Relaxed structures: Ti3NiSi4

In Ti3NiSi4 at 16 GPa, every Ni atom was replaced by Co or Pd. Each began in the structure of Ti3NiSi4, and the atoms and the lattice relaxed at 16 GPa within its symmetry.

Ti3NiSi4 (Pmm2), at 16 GPa, relaxed in r2SCAN:
{"group": "Pmm2", "cell": {"a": 3.664, "b": 7.344, "c": 3.665}, "sites": [["Ni", "1d", 0.5, 0.5, 0.5506], ["Si", "2g", 0, 0.2594, 0.5508], ["Si", "2h", 0.5, 0.2594, 0.0507], ["Ti", "1a", 0, 0, 0.0508], ["Ti", "1b", 0, 0.5, 0.0508], ["Ti", "1c", 0.5, 0, 0.5507]]}

Ti3CoSi4 (Pmmm), at 16 GPa, spin-polarized, relaxed in PBE:
{"group": "Pmmm", "cell": {"a": 3.703, "b": 3.705, "c": 7.263}, "sites": [["Co", "1h", 0.5, 0.5, 0.5], ["Si", "2r", 0, 0.5, 0.2608], ["Si", "2s", 0.5, 0, 0.2608], ["Ti", "1a", 0, 0, 0], ["Ti", "1c", 0, 0, 0.5], ["Ti", "1f", 0.5, 0.5, 0]]}

Ti3CoSi4 (started in Pmmm), at 16 GPa, spin-polarized, relaxed in r2SCAN (doubtful):
{"group": "P4/mmm", "cell": {"a": 3.668, "c": 7.324}, "sites": [["Co", "1b", 0, 0, 0.5], ["Si", "4i", 0, 0.5, 0.2598], ["Ti", "1a", 0, 0, 0], ["Ti", "1c", 0.5, 0.5, 0], ["Ti", "1d", 0.5, 0.5, 0.5]]}

Ti3PdSi4 (Pmmm), at 16 GPa, relaxed in PBE:
{"group": "Pmmm", "cell": {"a": 3.665, "b": 3.96, "c": 7.297}, "sites": [["Pd", "1d", 0.5, 0, 0.5], ["Si", "2q", 0, 0, 0.2522], ["Si", "2t", 0.5, 0.5, 0.252], ["Ti", "1b", 0.5, 0, 0], ["Ti", "1e", 0, 0.5, 0], ["Ti", "1g", 0, 0.5, 0.5]]}

Ti3PdSi4 (Pmmm), at 16 GPa, relaxed in r2SCAN:
{"group": "Pmmm", "cell": {"a": 3.657, "b": 3.907, "c": 7.308}, "sites": [["Pd", "1d", 0.5, 0, 0.5], ["Si", "2q", 0, 0, 0.2524], ["Si", "2t", 0.5, 0.5, 0.2525], ["Ti", "1b", 0.5, 0, 0], ["Ti", "1e", 0, 0.5, 0], ["Ti", "1g", 0, 0.5, 0.5]]}
